Trigonal YAgOTe from first principles

The starting structure is that of SrO (Fm-3m), with half of the O replaced by Te and Sr replaced by equal parts of Ag and Y in one ordered arrangement.

We optimised the atoms and lattice with plane-wave PBEsol in VASP, keeping the symmetry. We then ran r2SCAN (VASP) on the result. For comparison we relaxed it with the machine-learned potential SevenNet-0.

Computing times, on virtual CPUs of a shared server
Method | k-points | One run
PBEsol (VASP) | 11×11×11 | 2.6 min on 1 CPU
r2SCAN (VASP) | 11×11×11 | 3.9 min on 2 CPUs
SevenNet-0 | n/a | under 1 s on 1 CPU
One run is the wall time to compute the 4-atom cell from scratch, at fixed geometry with those k-points, plus any analysis of its bands, orbitals and charges, which differs between methods.

A machine-learned potential finds that this structure, once disturbed, distorts and gains at least 228 meV per atom. The density of states is a broadened average over interpolated bands, and can be 20% or more from the value at the Fermi level itself. The orbitals' densities at the program's own Fermi level add up to more than the PBEsol density of states. Two such values in three are over 10% too low, and some by half. The Fermi velocity is from interpolated bands, which at times puts it 10 to 20% too low.

Property | Method and value
Formation energy (eV/atom) | PBEsol gives −1.434, SevenNet-0 gives −1.454
Volume per atom (Å³) | PBEsol gives 20.10, SevenNet-0 gives 20.78
Bulk modulus (GPa) | SevenNet-0 gives 44
Density of states at E_F (states/eV per atom) | PBEsol gives 0.31, r2SCAN gives 0.17
Mean Fermi velocity (10⁵ m/s) | PBEsol gives 2.5, r2SCAN gives 2.7

It has no band gap in PBEsol.

At 0 K, SevenNet-0 finds it unstable, with imaginary vibration in a supercell of 32 atoms (down to 45i cm⁻¹).

The crystal is trigonal (R3m). Its primitive cell in extended XYZ format, in Å:
4
Lattice="1.9465 3.3714 0 -1.9465 3.3714 0 0 -2.2476 6.127" pbc="T T T"
O 0 0 0.478
Y 0 4.495 0.915
Ag 0 0 4.675
Te 0 2.248 3.122